Relaxed structures: Co3Ni

Films of Co3Ni with (111) faces were cut to different thicknesses. Each has the bulk's composition, and bare surfaces. The in-plane lattice was held at the bulk's, and all atoms relaxed.

Co3Ni (Pm-3m), spin-polarized, relaxed in PBEsol:
{"group": "Pm-3m", "cell": {"a": 3.466}, "sites": [["Co", "3c", 0, 0.5, 0.5], ["Ni", "1a", 0, 0, 0]]}

The (111) surface of Co3Ni (Pm-3m), 4.0 Å film, spin-polarized, relaxed in PBEsol:
8
Lattice="4.9019 0 0 -2.4509 4.2451 0 0 0 14.9989" pbc="T T F"
Ni 2.451 1.415 6.524
Co 0 1.408 6.559
Co -1.231 3.541 6.559
Co 1.231 3.541 6.559
Co 1.22 0.704 8.44
Co 3.682 0.704 8.44
Co 2.451 2.837 8.44
Ni 0 2.83 8.475

The (111) surface of Co3Ni (Pm-3m), 4.0 Å film, spin-polarized, relaxed in r2SCAN:
8
Lattice="4.9466 0 0 -2.4733 4.2839 0 0 0 14.9989" pbc="T T F"
Ni 2.473 1.428 6.489
Co 0 1.438 6.565
Co -1.228 3.565 6.565
Co 1.228 3.565 6.565
Co 1.245 0.719 8.434
Co 3.702 0.719 8.434
Co 2.473 2.846 8.434
Ni 0 2.856 8.51

The (111) surface of Co3Ni (Pm-3m), 6.0 Å film, spin-polarized, relaxed in PBEsol:
12
Lattice="4.9019 0 0 -2.4509 4.2451 0 0 0 16.9978" pbc="T T F"
Co 0 1.409 6.539
Ni 2.451 1.415 6.519
Co -1.231 3.541 6.539
Co 1.231 3.541 6.539
Co 1.225 0.708 8.499
Co 3.676 0.708 8.499
Ni 0 2.83 8.499
Co 2.451 2.83 8.499
Ni 0 0 10.479
Co 2.451 0.007 10.459
Co 1.231 2.119 10.459
Co 3.671 2.119 10.459

The (111) surface of Co3Ni (Pm-3m), 6.0 Å film, spin-polarized, relaxed in r2SCAN:
12
Lattice="4.9466 0 0 -2.4733 4.2839 0 0 0 16.9978" pbc="T T F"
Co 0 1.441 6.539
Ni 2.473 1.428 6.499
Co -1.225 3.563 6.539
Co 1.225 3.563 6.539
Co 1.237 0.714 8.499
Co 3.71 0.714 8.499
Ni 0 2.856 8.499
Co 2.473 2.856 8.499
Ni 0 0 10.499
Co -1.225 2.148 10.459
Co 1.225 2.148 10.459
Co 0 4.271 10.459

The (111) surface of Co3Ni (Pm-3m), 8.0 Å film, spin-polarized, relaxed in PBEsol:
16
Lattice="4.9019 0 0 -2.4509 4.2451 0 0 0 18.9967" pbc="T T F"
Co 0 1.402 6.542
Ni 2.451 1.415 6.51
Co -1.237 3.544 6.542
Co 1.237 3.544 6.542
Co 1.224 0.706 8.467
Co 3.678 0.706 8.467
Ni 0 2.83 8.519
Co 2.451 2.832 8.467
Ni 0 0 10.477
Co -1.224 2.124 10.53
Co 1.224 2.124 10.53
Co 0 4.243 10.53
Co 0 1.428 12.455
Ni 2.451 1.415 12.486
Co -1.214 3.531 12.455
Co 1.214 3.531 12.455

The (111) surface of Co3Ni (Pm-3m), 8.0 Å film, spin-polarized, relaxed in r2SCAN:
16
Lattice="4.9466 0 0 -2.4733 4.2839 0 0 0 18.9967" pbc="T T F"
Co 0 1.44 6.54
Ni 2.473 1.428 6.453
Co -1.226 3.564 6.54
Co 1.226 3.564 6.54
Co 1.238 0.715 8.451
Co 3.708 0.715 8.451
Ni 0 2.856 8.508
Co 2.473 2.854 8.451
Ni 0 0 10.489
Co 2.473 0.002 10.546
Co 1.238 2.141 10.546
Co 3.708 2.141 10.546
Co 0 1.416 12.456
Ni 2.473 1.428 12.544
Co -1.247 3.576 12.456
Co 1.247 3.576 12.456

The (111) surface of Co3Ni (Pm-3m), 10.0 Å film, spin-polarized, relaxed in PBEsol:
20
Lattice="4.9019 0 0 -2.4509 4.2451 0 0 0 20.9956" pbc="T T F"
Co 0 1.404 6.539
Ni 2.451 1.415 6.512
Co -1.235 3.543 6.539
Co 1.235 3.543 6.539
Co 1.227 0.708 8.476
Co 3.675 0.708 8.476
Ni 0 2.83 8.505
Co 2.451 2.829 8.476
Ni 0 0 10.498
Co 2.451 0 10.498
Co -1.225 2.123 10.498
Co 1.225 2.123 10.498
Co 0 1.416 12.52
Ni 2.451 1.415 12.49
Co -1.224 3.537 12.52
Co 1.224 3.537 12.52
Co 1.216 0.702 14.456
Co 3.686 0.702 14.456
Ni 0 2.83 14.483
Co 2.451 2.841 14.456

The (111) surface of Co3Ni (Pm-3m), 10.0 Å film, spin-polarized, relaxed in r2SCAN:
20
Lattice="4.9466 0 0 -2.4733 4.2839 0 0 0 20.9956" pbc="T T F"
Co 0 1.439 6.53
Ni 2.473 1.428 6.462
Co -1.227 3.564 6.53
Co 1.227 3.564 6.53
Co 1.239 0.715 8.458
Co 3.707 0.715 8.458
Ni 0 2.856 8.489
Co 2.473 2.853 8.458
Ni 0 0 10.498
Co 2.473 0 10.498
Co -1.237 2.142 10.498
Co 1.237 2.142 10.498
Co 0 1.431 12.537
Ni 2.473 1.428 12.507
Co -1.234 3.568 12.537
Co 1.234 3.568 12.537
Co 1.247 0.72 14.465
Co 3.7 0.72 14.465
Co 2.473 2.844 14.465
Ni 0 2.856 14.534
